Relaxed structures: B3N2As

Films of B3N2As with (100) faces were cut to different thicknesses. Each has the bulk's composition, and bare surfaces. Indices refer to the conventional cell of the ordered crystal (Imm2). The in-plane lattice was held at the bulk's, and all atoms relaxed.

B3N2As (Imm2), relaxed in PBE (VASP):
{"group": "Imm2", "cell": {"a": 2.86, "b": 8.619, "c": 4.046}, "sites": [["As", "2b", 0, 0.5, 0.7501], ["B", "2a", 0, 0, 0.9241], ["B", "4d", 0, 0.3078, 0.0317], ["N", "4d", 0, 0.1739, 0.7563]]}

The (100) surface of B3N2As (Imm2), 4.3 Å film, relaxed in PBE (VASP):
18
Lattice="4.046 0 0 0 8.6193 0 0 0 15.8596" pbc="T T F"
As 3.067 0 6.059
N 2.873 2.907 6.621
N 2.873 5.712 6.621
B 2.386 4.31 6.668
B 2.105 1.662 6.807
B 2.105 6.958 6.807
B 0.214 0 7.93
N 0.965 1.479 7.93
B 3.831 2.658 7.93
As 0.846 4.31 7.93
B 3.831 5.961 7.93
N 0.965 7.14 7.93
B 2.105 1.662 9.053
B 2.105 6.958 9.053
N 2.873 2.907 9.239
B 2.386 4.31 9.191
N 2.873 5.712 9.239
As 3.067 0 9.801

The (100) surface of B3N2As (Imm2), 5.7 Å film, relaxed in PBE (VASP):
24
Lattice="4.046 0 0 0 8.6193 0 0 0 17.2894" pbc="T T F"
As 2.867 0 4.598
B 2.119 1.633 5.694
B 2.119 6.986 5.694
N 2.862 2.93 5.8
N 2.862 5.689 5.8
B 0.318 0 5.894
B 2.345 4.31 6.179
N 0.839 1.38 6.269
N 0.839 7.239 6.269
B 0.096 2.674 6.376
B 0.096 5.945 6.376
As 0.844 4.31 7.47
As 2.866 0 9.82
B 2.119 1.636 10.913
B 2.119 6.983 10.913
N 2.862 2.929 11.021
N 2.862 5.69 11.021
B 0.322 0 11.11
B 2.341 4.31 11.395
N 0.839 1.38 11.49
N 0.839 7.239 11.49
B 0.097 2.677 11.596
B 0.097 5.943 11.596
As 0.844 4.31 12.692

The (100) surface of B3N2As (Imm2), 7.1 Å film, relaxed in PBE (VASP):
30
Lattice="4.046 0 0 0 8.6193 0 0 0 18.7192" pbc="T T F"
As 3.009 0 6.02
B 2.438 4.31 6.747
N 2.916 2.891 6.755
N 2.916 5.728 6.755
B 2.116 1.664 6.898
B 2.116 6.955 6.898
B 0.239 0 7.787
N 0.968 1.474 7.948
As 0.904 4.31 7.883
N 0.968 7.146 7.948
B 3.885 2.654 7.982
B 3.885 5.965 7.982
As 3.05 0 9.36
B 1.861 1.615 9.36
N 2.981 2.801 9.36
B 2.314 4.31 9.36
N 2.981 5.818 9.36
B 1.861 7.004 9.36
B 3.885 2.654 10.737
B 3.885 5.965 10.737
N 0.968 1.474 10.771
As 0.904 4.31 10.836
N 0.968 7.146 10.771
B 0.239 0 10.932
B 2.116 1.664 11.821
B 2.116 6.955 11.821
N 2.916 2.891 11.964
B 2.438 4.31 11.972
N 2.916 5.728 11.964
As 3.009 0 12.7

The (100) surface of B3N2As (Imm2), 8.6 Å film, relaxed in PBE (VASP):
36
Lattice="4.046 0 0 0 8.6193 0 0 0 20.149" pbc="T T F"
As 3.006 0 6.02
N 2.923 2.887 6.794
B 2.444 4.31 6.773
N 2.923 5.732 6.794
B 2.121 1.665 6.921
B 2.121 6.954 6.921
B 0.249 0 7.77
As 0.91 4.31 7.883
N 0.971 1.476 7.958
B 3.902 2.65 8.001
B 3.902 5.969 8.001
N 0.971 7.144 7.958
As 3.026 0 9.312
B 1.861 1.634 9.409
N 2.983 2.813 9.413
B 2.314 4.31 9.354
N 2.983 5.806 9.413
B 1.861 6.986 9.409
N 0.96 1.496 10.736
B 3.884 2.676 10.74
B 3.884 5.943 10.74
N 0.96 7.123 10.736
B 0.291 0 10.795
As 1.003 4.31 10.837
B 1.879 1.659 12.148
B 1.879 6.96 12.148
N 2.994 2.834 12.191
N 2.994 5.785 12.191
As 2.933 0 12.266
B 2.272 4.31 12.379
B 0.098 2.644 13.228
B 0.098 5.975 13.228
B 0.421 0 13.376
N 0.9 1.422 13.355
N 0.9 7.197 13.355
As 0.983 4.31 14.129
